Relaxed structures: CuInO2

In CuInO2, every Cu atom was replaced by Na or Ag. Each began in the structure of CuInO2, and the atoms and the lattice relaxed within its symmetry.

CuInO2 (R-3m), relaxed in revPBE+D3(BJ) (Quantum ESPRESSO):
{"group": "R-3m", "cell": {"a": 3.297, "c": 17.526}, "sites": [["Cu", "3a", 0, 0, 0], ["In", "3b", 0, 0, 0.5], ["O", "6c", 0, 0, 0.1053]]}

CuInO2 (R-3m), relaxed in LAK (VASP):
{"group": "R-3m", "cell": {"a": 3.355, "c": 17.532}, "sites": [["Cu", "3a", 0, 0, 0], ["In", "3b", 0, 0, 0.5], ["O", "6c", 0, 0, 0.1062]]}

NaInO2 (R-3m), unstable to distortion according to a learned potential, relaxed in PBEsol (GPAW):
{"group": "R-3m", "cell": {"a": 3.306, "c": 19.29}, "sites": [["In", "3b", 0, 0, 0.5], ["Na", "3a", 0, 0, 0], ["O", "6c", 0, 0, 0.1096]]}

NaInO2 (R-3m), unstable to distortion according to a learned potential, relaxed in revPBE+D3(BJ) (Quantum ESPRESSO):
{"group": "R-3m", "cell": {"a": 3.31, "c": 19.433}, "sites": [["In", "3b", 0, 0, 0.5], ["Na", "3a", 0, 0, 0], ["O", "6c", 0, 0, 0.1089]]}

NaInO2 (R-3m), unstable to distortion according to a learned potential, relaxed in LAK (VASP):
{"group": "R-3m", "cell": {"a": 3.348, "c": 19.299}, "sites": [["In", "3b", 0, 0, 0.5], ["Na", "3a", 0, 0, 0], ["O", "6c", 0, 0, 0.1094]]}

AgInO2 (R-3m), relaxed in revPBE+D3(BJ) (Quantum ESPRESSO):
{"group": "R-3m", "cell": {"a": 3.284, "c": 19.109}, "sites": [["Ag", "3a", 0, 0, 0], ["In", "3b", 0, 0, 0.5], ["O", "6c", 0, 0, 0.1096]]}

AgInO2 (R-3m), relaxed in LAK (VASP):
{"group": "R-3m", "cell": {"a": 3.337, "c": 19.198}, "sites": [["Ag", "3a", 0, 0, 0], ["In", "3b", 0, 0, 0.5], ["O", "6c", 0, 0, 0.1106]]}

NaInO2 (R-3m), held on the lattice of CuInO2, relaxed in PBEsol (GPAW):
{"group": "R-3m", "cell": {"a": 3.299, "c": 17.37}, "sites": [["In", "3b", 0, 0, 0.5], ["Na", "3a", 0, 0, 0], ["O", "6c", 0, 0, 0.1114]]}

NaInO2 (R-3m), held on the lattice of CuInO2, relaxed in revPBE+D3(BJ) (Quantum ESPRESSO):
{"group": "R-3m", "cell": {"a": 3.298, "c": 17.529}, "sites": [["In", "3b", 0, 0, 0.5], ["Na", "3a", 0, 0, 0], ["O", "6c", 0, 0, 0.1107]]}

NaInO2 (R-3m), held on the lattice of CuInO2, relaxed in LAK (VASP):
{"group": "R-3m", "cell": {"a": 3.356, "c": 17.53}, "sites": [["In", "3b", 0, 0, 0.5], ["Na", "3a", 0, 0, 0], ["O", "6c", 0, 0, 0.1112]]}
